Crystal record: TiMnFeAl (F-43m)

The starting structure is a calculated one from the Open Quantum Materials Database.

Our DFT code relaxed the cell in PBEsol, with our DFT code's soft PAW datasets, plane waves to 420 eV, Gaussian smearing of 0.1 eV. A copy was also relaxed with the machine-learned potential MACE-MPA-0.

Computing times, on virtual CPUs of a shared Intel Xeon server
Method | k-points | One run
PBEsol (our DFT code) | 12×12×12 | 59 s on 1 CPU
r2SCAN (VASP) | 12×12×12 | not given
MACE-MPA-0 | n/a | under 1 s on 1 CPU
PBEsol+DMFT (w2dynamics) | 10×10×10 | not given
One run is the wall time to compute the 4-atom cell from scratch, at fixed geometry with those k-points, plus any analysis of its bands, orbitals and charges, which differs between methods. DMFT's k-points and times are for primitive cells, which can have fewer atoms, and one run covers its bands and all the iterations of its loop.

The formation energy's elemental references include antiferromagnetic fcc Mn. The Fermi velocity is from interpolated bands, which at times puts it 10 to 20% too low. The density of states is a broadened average over interpolated bands, and can be 20% or more from the value at the Fermi level itself. Bulk TiMnFeAl was computed with parallel spins. At its relaxed geometry under PBEsol, one antiparallel start ends about 50 meV per magnetic atom higher, and no other order was tried.

data_TiMnFeAl
_symmetry_space_group_name_H-M 'F-43m'
_symmetry_Int_Tables_number 216
_cell_length_a 5.816
_cell_length_b 5.816
_cell_length_c 5.816
_cell_angle_alpha 90
_cell_angle_beta 90
_cell_angle_gamma 90
loop_
_atom_site_label
_atom_site_fract_x
_atom_site_fract_y
_atom_site_fract_z
Al1 0 0 0.5
Ti1 0 0 0
Mn1 0.25 0.25 0.25
Fe1 0.25 0.25 0.75

At 0 K, PBEsol finds no imaginary vibration at the zone centre.

Property | PBEsol | MACE-MPA-0
Formation energy (eV/atom) | −0.395 | −0.384
Spin moment per atom (μB) | 0.49 | n/a
Volume per atom (Å³) | 12.29 | 12.70
Bulk modulus (GPa) | 189 | 152
Density of states at E_F (states/eV per atom) | 0.94 | n/a
Shear modulus (GPa) | 96 | 96
Debye temperature from elasticity (K) | 562 | 563
Highest phonon at Γ (cm⁻¹) | 360 | 306
Mean Fermi velocity (10⁵ m/s) | 1.7 | n/a

It has no band gap in PBEsol, and the states at the Fermi level are mainly Mn d and Fe d. The hybrid HSE06 in our DFT code has no result, as its electronic state failed the program's own checks. Dynamical mean-field theory (PBEsol+DMFT in w2dynamics; U = 6.6 eV and J = 0.82 eV on Fe d; U = 6 eV and J = 0.76 eV on Mn d; U = 3.7 eV and J = 0.57 eV on Ti d) describes the paramagnet at 600 K. Such results depend on U and J. The paramagnet is a metal whose quasiparticles are damped, so its mass enhancement is rough. It has a mass enhancement of 2.5 and unscreened d moments of up to 1.7 μB.